Relaxed structures: Rb2PbZnF6

In Rb2PbZnF6, every Rb atom was replaced by Na, K or Cs. Each began in the structure of Rb2PbZnF6, and the atoms and the lattice relaxed within its symmetry.

Rb2PbZnF6 (Fm-3m), relaxed in LDA (GPAW):
{"group": "Fm-3m", "cell": {"a": 8.671}, "sites": [["F", "24e", 0, 0, 0.2709], ["Pb", "4a", 0, 0, 0], ["Rb", "8c", 0.25, 0.25, 0.25], ["Zn", "4b", 0, 0, 0.5]]}

Rb2PbZnF6 (Fm-3m), relaxed in optB88-vdW (SIESTA):
{"group": "Fm-3m", "cell": {"a": 8.955}, "sites": [["F", "24e", 0, 0, 0.2706], ["Pb", "4a", 0, 0, 0], ["Rb", "8c", 0.25, 0.25, 0.25], ["Zn", "4b", 0, 0, 0.5]]}

Na2PbZnF6 (Fm-3m), unstable to distortion according to a learned potential, relaxed in PBEsol (our DFT code):
{"group": "Fm-3m", "cell": {"a": 8.728}, "sites": [["F", "24e", 0, 0, 0.2699], ["Na", "8c", 0.25, 0.25, 0.25], ["Pb", "4a", 0, 0, 0], ["Zn", "4b", 0, 0, 0.5]]}

Na2PbZnF6 (Fm-3m), unstable to distortion according to a learned potential, relaxed in LDA (GPAW):
{"group": "Fm-3m", "cell": {"a": 8.564}, "sites": [["F", "24e", 0, 0, 0.2702], ["Na", "8c", 0.25, 0.25, 0.25], ["Pb", "4a", 0, 0, 0], ["Zn", "4b", 0, 0, 0.5]]}

Na2PbZnF6 (Fm-3m), unstable to distortion according to a learned potential, relaxed in optB88-vdW (SIESTA):
{"group": "Fm-3m", "cell": {"a": 8.837}, "sites": [["F", "24e", 0, 0, 0.2701], ["Na", "8c", 0.25, 0.25, 0.25], ["Pb", "4a", 0, 0, 0], ["Zn", "4b", 0, 0, 0.5]]}

K2PbZnF6 (Fm-3m), unstable to distortion according to a learned potential, relaxed in PBEsol (our DFT code):
{"group": "Fm-3m", "cell": {"a": 8.798}, "sites": [["F", "24e", 0, 0, 0.2702], ["K", "8c", 0.25, 0.25, 0.25], ["Pb", "4a", 0, 0, 0], ["Zn", "4b", 0, 0, 0.5]]}

K2PbZnF6 (Fm-3m), unstable to distortion according to a learned potential, relaxed in LDA (GPAW):
{"group": "Fm-3m", "cell": {"a": 8.614}, "sites": [["F", "24e", 0, 0, 0.2706], ["K", "8c", 0.25, 0.25, 0.25], ["Pb", "4a", 0, 0, 0], ["Zn", "4b", 0, 0, 0.5]]}

K2PbZnF6 (Fm-3m), unstable to distortion according to a learned potential, relaxed in optB88-vdW (SIESTA):
{"group": "Fm-3m", "cell": {"a": 8.887}, "sites": [["F", "24e", 0, 0, 0.2702], ["K", "8c", 0.25, 0.25, 0.25], ["Pb", "4a", 0, 0, 0], ["Zn", "4b", 0, 0, 0.5]]}

Cs2PbZnF6 (Fm-3m), relaxed in PBEsol (our DFT code):
{"group": "Fm-3m", "cell": {"a": 8.963}, "sites": [["Cs", "8c", 0.25, 0.25, 0.25], ["F", "24e", 0, 0, 0.271], ["Pb", "4a", 0, 0, 0], ["Zn", "4b", 0, 0, 0.5]]}

Cs2PbZnF6 (Fm-3m), relaxed in LDA (GPAW):
{"group": "Fm-3m", "cell": {"a": 8.786}, "sites": [["Cs", "8c", 0.25, 0.25, 0.25], ["F", "24e", 0, 0, 0.2715], ["Pb", "4a", 0, 0, 0], ["Zn", "4b", 0, 0, 0.5]]}

Cs2PbZnF6 (Fm-3m), relaxed in optB88-vdW (SIESTA):
{"group": "Fm-3m", "cell": {"a": 9.072}, "sites": [["Cs", "8c", 0.25, 0.25, 0.25], ["F", "24e", 0, 0, 0.271], ["Pb", "4a", 0, 0, 0], ["Zn", "4b", 0, 0, 0.5]]}

Cs2PbZnF6 (Fm-3m), held on the lattice of Rb2PbZnF6, relaxed in r2SCAN (our DFT code):
{"group": "Fm-3m", "cell": {"a": 8.864}, "sites": [["Cs", "8c", 0.25, 0.25, 0.25], ["F", "24e", 0, 0, 0.2716], ["Pb", "4a", 0, 0, 0], ["Zn", "4b", 0, 0, 0.5]]}

Cs2PbZnF6 (Fm-3m), held on the lattice of Rb2PbZnF6, relaxed in PBEsol (our DFT code):
{"group": "Fm-3m", "cell": {"a": 8.854}, "sites": [["Cs", "8c", 0.25, 0.25, 0.25], ["F", "24e", 0, 0, 0.2709], ["Pb", "4a", 0, 0, 0], ["Zn", "4b", 0, 0, 0.5]]}

Cs2PbZnF6 (Fm-3m), held on the lattice of Rb2PbZnF6, relaxed in LDA (GPAW):
{"group": "Fm-3m", "cell": {"a": 8.67}, "sites": [["Cs", "8c", 0.25, 0.25, 0.25], ["F", "24e", 0, 0, 0.2714], ["Pb", "4a", 0, 0, 0], ["Zn", "4b", 0, 0, 0.5]]}

Cs2PbZnF6 (Fm-3m), held on the lattice of Rb2PbZnF6, relaxed in optB88-vdW (SIESTA):
{"group": "Fm-3m", "cell": {"a": 8.955}, "sites": [["Cs", "8c", 0.25, 0.25, 0.25], ["F", "24e", 0, 0, 0.271], ["Pb", "4a", 0, 0, 0], ["Zn", "4b", 0, 0, 0.5]]}
